Relaxed structures: HfO2

Films of HfO2 with (001) faces were cut to different thicknesses. Each has the bulk's composition, and bare surfaces. The in-plane lattice was held at the bulk's, and all atoms relaxed.

HfO2 (P21/c), relaxed in PBE (Quantum ESPRESSO):
{"group": "P2_1/c", "cell": {"a": 5.164, "b": 5.208, "c": 5.346, "beta": 99.65}, "sites": [["Hf", "4e", 0.2755, 0.0421, 0.2076], ["O", "4e", 0.0672, 0.1717, 0.8487], ["O", "4e", 0.4492, 0.7429, 0.9775]]}
